Relaxed structures: TiRhCu2

In TiRhCu2, every Rh atom was replaced by Ag or Pt. Each began in the structure of TiRhCu2, and the atoms and the lattice relaxed within its symmetry.

TiRhCu2 (I4/mmm), relaxed in LDA (VASP):
{"group": "I4/mmm", "cell": {"a": 3.526, "c": 8.003}, "sites": [["Cu", "4d", 0, 0.5, 0.25], ["Rh", "2b", 0, 0, 0.5], ["Ti", "2a", 0, 0, 0]]}

TiRhCu2 (I4/mmm), relaxed in OFR2 (VASP):
{"group": "I4/mmm", "cell": {"a": 3.564, "c": 8.081}, "sites": [["Cu", "4d", 0, 0.5, 0.25], ["Rh", "2b", 0, 0, 0.5], ["Ti", "2a", 0, 0, 0]]}

TiAgCu2 (Fm-3m), relaxed in r2SCAN (our DFT code):
{"group": "Fm-3m", "cell": {"a": 6.07}, "sites": [["Ag", "4b", 0, 0, 0.5], ["Cu", "8c", 0.25, 0.25, 0.25], ["Ti", "4a", 0, 0, 0]]}

TiAgCu2 (Fm-3m), relaxed in PBEsol (our DFT code):
{"group": "Fm-3m", "cell": {"a": 6.033}, "sites": [["Ag", "4b", 0, 0, 0.5], ["Cu", "8c", 0.25, 0.25, 0.25], ["Ti", "4a", 0, 0, 0]]}

TiAgCu2 (started in Fm-3m), relaxed in LDA (VASP):
{"group": "I4/mmm", "cell": {"a": 4.222, "c": 5.97}, "sites": [["Ag", "2b", 0, 0, 0.5], ["Cu", "4d", 0, 0.5, 0.25], ["Ti", "2a", 0, 0, 0]]}

TiAgCu2 (Fm-3m), relaxed in OFR2 (VASP):
{"group": "Fm-3m", "cell": {"a": 6.038}, "sites": [["Ag", "4b", 0, 0, 0.5], ["Cu", "8c", 0.25, 0.25, 0.25], ["Ti", "4a", 0, 0, 0]]}

TiPtCu2 (I4/mmm), relaxed in PBEsol (our DFT code):
{"group": "I4/mmm", "cell": {"a": 3.731, "c": 7.614}, "sites": [["Cu", "4d", 0, 0.5, 0.25], ["Pt", "2b", 0, 0, 0.5], ["Ti", "2a", 0, 0, 0]]}

TiPtCu2 (I4/mmm), relaxed in LDA (VASP):
{"group": "I4/mmm", "cell": {"a": 3.704, "c": 7.541}, "sites": [["Cu", "4d", 0, 0.5, 0.25], ["Pt", "2b", 0, 0, 0.5], ["Ti", "2a", 0, 0, 0]]}

TiPtCu2 (I4/mmm), relaxed in OFR2 (VASP):
{"group": "I4/mmm", "cell": {"a": 3.727, "c": 7.656}, "sites": [["Cu", "4d", 0, 0.5, 0.25], ["Pt", "2b", 0, 0, 0.5], ["Ti", "2a", 0, 0, 0]]}

TiAgCu2 (I4/mmm), held on the lattice of TiRhCu2, relaxed in r2SCAN (our DFT code):
{"group": "I4/mmm", "cell": {"a": 3.567, "c": 8.155}, "sites": [["Ag", "2b", 0, 0, 0.5], ["Cu", "4d", 0, 0.5, 0.25], ["Ti", "2a", 0, 0, 0]]}

TiAgCu2 (I4/mmm), held on the lattice of TiRhCu2, relaxed in PBEsol (our DFT code):
{"group": "I4/mmm", "cell": {"a": 3.559, "c": 8.067}, "sites": [["Ag", "2b", 0, 0, 0.5], ["Cu", "4d", 0, 0.5, 0.25], ["Ti", "2a", 0, 0, 0]]}

TiAgCu2 (I4/mmm), held on the lattice of TiRhCu2, relaxed in LDA (VASP):
{"group": "I4/mmm", "cell": {"a": 3.526, "c": 8.004}, "sites": [["Ag", "2b", 0, 0, 0.5], ["Cu", "4d", 0, 0.5, 0.25], ["Ti", "2a", 0, 0, 0]]}

TiAgCu2 (I4/mmm), held on the lattice of TiRhCu2, relaxed in OFR2 (VASP):
{"group": "I4/mmm", "cell": {"a": 3.564, "c": 8.081}, "sites": [["Ag", "2b", 0, 0, 0.5], ["Cu", "4d", 0, 0.5, 0.25], ["Ti", "2a", 0, 0, 0]]}
